Relaxed structures: CoPb2TeO6

In CoPb2TeO6, every Co atom was replaced by Ca, Sr or Hg. Each began in the structure of CoPb2TeO6, and the atoms and the lattice relaxed within its symmetry.

CoPb2TeO6 (Fm-3m), spin-polarized, not the ground state, unstable to distortion according to a learned potential, relaxed in PBEsol (VASP):
{"group": "Fm-3m", "cell": {"a": 7.937}, "sites": [["Co", "4a", 0, 0, 0], ["O", "24e", 0, 0, 0.2541], ["Pb", "8c", 0.25, 0.25, 0.25], ["Te", "4b", 0, 0, 0.5]]}

CoPb2TeO6 (Fm-3m), spin-polarized, not the ground state, unstable to distortion according to a learned potential, relaxed in r2SCAN (VASP):
{"group": "Fm-3m", "cell": {"a": 7.96}, "sites": [["Co", "4a", 0, 0, 0], ["O", "24e", 0, 0, 0.259], ["Pb", "8c", 0.25, 0.25, 0.25], ["Te", "4b", 0, 0, 0.5]]}

CaPb2TeO6 (Fm-3m), unstable to distortion according to a learned potential, relaxed in PBE (GPAW):
{"group": "Fm-3m", "cell": {"a": 8.361}, "sites": [["Ca", "4a", 0, 0, 0], ["O", "24e", 0, 0, 0.2692], ["Pb", "8c", 0.25, 0.25, 0.25], ["Te", "4b", 0, 0, 0.5]]}

CaPb2TeO6 (Fm-3m), unstable to distortion according to a learned potential, relaxed in PBEsol (VASP):
{"group": "Fm-3m", "cell": {"a": 8.241}, "sites": [["Ca", "4a", 0, 0, 0], ["O", "24e", 0, 0, 0.267], ["Pb", "8c", 0.25, 0.25, 0.25], ["Te", "4b", 0, 0, 0.5]]}

CaPb2TeO6 (Fm-3m), unstable to distortion according to a learned potential, relaxed in r2SCAN (VASP):
{"group": "Fm-3m", "cell": {"a": 8.264}, "sites": [["Ca", "4a", 0, 0, 0], ["O", "24e", 0, 0, 0.269], ["Pb", "8c", 0.25, 0.25, 0.25], ["Te", "4b", 0, 0, 0.5]]}

SrPb2TeO6 (Fm-3m), unstable to distortion according to a learned potential, relaxed in PBE (GPAW):
{"group": "Fm-3m", "cell": {"a": 8.572}, "sites": [["O", "24e", 0, 0, 0.2749], ["Pb", "8c", 0.25, 0.25, 0.25], ["Sr", "4a", 0, 0, 0], ["Te", "4b", 0, 0, 0.5]]}

SrPb2TeO6 (Fm-3m), unstable to distortion according to a learned potential, relaxed in PBEsol (VASP):
{"group": "Fm-3m", "cell": {"a": 8.464}, "sites": [["O", "24e", 0, 0, 0.2732], ["Pb", "8c", 0.25, 0.25, 0.25], ["Sr", "4a", 0, 0, 0], ["Te", "4b", 0, 0, 0.5]]}

SrPb2TeO6 (Fm-3m), unstable to distortion according to a learned potential, relaxed in r2SCAN (VASP):
{"group": "Fm-3m", "cell": {"a": 8.482}, "sites": [["O", "24e", 0, 0, 0.275], ["Pb", "8c", 0.25, 0.25, 0.25], ["Sr", "4a", 0, 0, 0], ["Te", "4b", 0, 0, 0.5]]}

HgPb2TeO6 (Fm-3m), unstable to distortion according to a learned potential, relaxed in PBEsol (VASP):
{"group": "Fm-3m", "cell": {"a": 8.322}, "sites": [["Hg", "4a", 0, 0, 0], ["O", "24e", 0, 0, 0.2685], ["Pb", "8c", 0.25, 0.25, 0.25], ["Te", "4b", 0, 0, 0.5]]}

HgPb2TeO6 (Fm-3m), unstable to distortion according to a learned potential, relaxed in r2SCAN (VASP):
{"group": "Fm-3m", "cell": {"a": 8.336}, "sites": [["Hg", "4a", 0, 0, 0], ["O", "24e", 0, 0, 0.2706], ["Pb", "8c", 0.25, 0.25, 0.25], ["Te", "4b", 0, 0, 0.5]]}
